Relaxed structures: Ni2TlS2

Films of Ni2TlS2 with (100) faces were cut to different thicknesses. Each has the bulk's composition, and bare surfaces. The in-plane lattice was held at the bulk's, and all atoms relaxed.

Ni2TlS2 (I4/mmm), relaxed in LDA (CP2K):
{"group": "I4/mmm", "cell": {"a": 3.648, "c": 12.592}, "sites": [["Ni", "4d", 0, 0.5, 0.25], ["S", "4e", 0, 0, 0.3475], ["Tl", "2a", 0, 0, 0]]}

The (100) surface of Ni2TlS2 (I4/mmm), 3.7 Å film, relaxed in PBEsol (VASP):
10
Lattice="12.5354 0 0 0 3.7179 0 0 0 14.8565" pbc="T T F"
S 2.007 1.859 6.392
S 10.529 1.859 6.392
Ni 2.83 0 6.78
Ni 9.706 0 6.78
Tl 6.268 1.859 6.81
Tl 0 0 8.047
Ni 3.438 1.859 8.077
Ni 9.098 1.859 8.077
S 4.261 0 8.465
S 8.275 0 8.465

The (100) surface of Ni2TlS2 (I4/mmm), 3.7 Å film, relaxed in LDA (CP2K):
10
Lattice="12.5891 0 0 0 3.6482 0 0 0 14.8565" pbc="T T F"
S 2.018 1.824 6.384
S 10.571 1.824 6.384
Ni 2.863 0 6.78
Ni 9.726 0 6.78
Tl 6.295 1.824 6.851
Tl 0 0 8.006
Ni 3.432 1.824 8.076
Ni 9.157 1.824 8.076
S 4.276 0 8.473
S 8.313 0 8.473

The (100) surface of Ni2TlS2 (I4/mmm), 5.6 Å film, relaxed in PBEsol (VASP):
15
Lattice="12.5354 0 0 0 3.7179 0 0 0 16.713" pbc="T T F"
S 2.214 1.859 6.369
Tl 6.268 1.859 6.375
S 10.321 1.859 6.369
Ni 2.866 0 6.977
Ni 9.669 0 6.977
Tl 0 0 8.356
S 4.613 0 8.356
S 7.923 0 8.356
Ni 3.55 1.859 8.356
Ni 8.985 1.859 8.356
Ni 2.866 0 9.736
Ni 9.669 0 9.736
S 2.214 1.859 10.344
Tl 6.268 1.859 10.338
S 10.321 1.859 10.344

The (100) surface of Ni2TlS2 (I4/mmm), 5.6 Å film, relaxed in LDA (CP2K):
15
Lattice="12.5891 0 0 0 3.6482 0 0 0 16.713" pbc="T T F"
S 2.166 1.824 6.421
Tl 6.295 1.824 6.398
S 10.424 1.824 6.421
Ni 2.801 0 7.067
Ni 9.788 0 7.067
Tl 0 0 8.356
S 4.66 0 8.356
S 7.929 0 8.356
Ni 3.577 1.824 8.356
Ni 9.013 1.824 8.356
Ni 2.801 0 9.646
Ni 9.788 0 9.646
S 2.166 1.824 10.292
Tl 6.295 1.824 10.315
S 10.424 1.824 10.292

The (100) surface of Ni2TlS2 (I4/mmm), 7.4 Å film, relaxed in PBEsol (VASP):
20
Lattice="12.5354 0 0 0 3.7179 0 0 0 18.5695" pbc="T T F"
S 2.494 1.859 6.294
S 10.042 1.859 6.294
Tl 6.268 1.859 6.598
Ni 3.245 0 6.862
Ni 9.29 0 6.862
Tl 0 0 7.604
Ni 3.433 1.859 8.413
Ni 9.103 1.859 8.413
S 4.529 0 8.618
S 8.006 0 8.618
S 1.738 1.859 9.951
S 10.797 1.859 9.951
Ni 2.835 0 10.157
Ni 9.701 0 10.157
Tl 6.268 1.859 10.966
Ni 3.023 1.859 11.707
Ni 9.513 1.859 11.707
Tl 0 0 11.971
S 3.774 0 12.276
S 8.761 0 12.276

The (100) surface of Ni2TlS2 (I4/mmm), 7.4 Å film, relaxed in LDA (CP2K):
20
Lattice="12.5891 0 0 0 3.6482 0 0 0 18.5695" pbc="T T F"
S 2.589 1.824 6.371
S 10 1.824 6.371
Tl 6.295 1.824 6.605
Ni 3.356 0 6.963
Ni 9.233 0 6.963
Tl 0 0 7.579
Ni 3.498 1.824 8.507
Ni 9.091 1.824 8.507
S 4.636 0 8.703
S 7.953 0 8.703
S 1.659 1.824 9.867
S 10.931 1.824 9.867
Ni 2.797 0 10.063
Ni 9.792 0 10.063
Tl 6.295 1.824 10.99
Ni 2.938 1.824 11.607
Ni 9.651 1.824 11.607
Tl 0 0 11.964
S 3.706 0 12.199
S 8.883 0 12.199
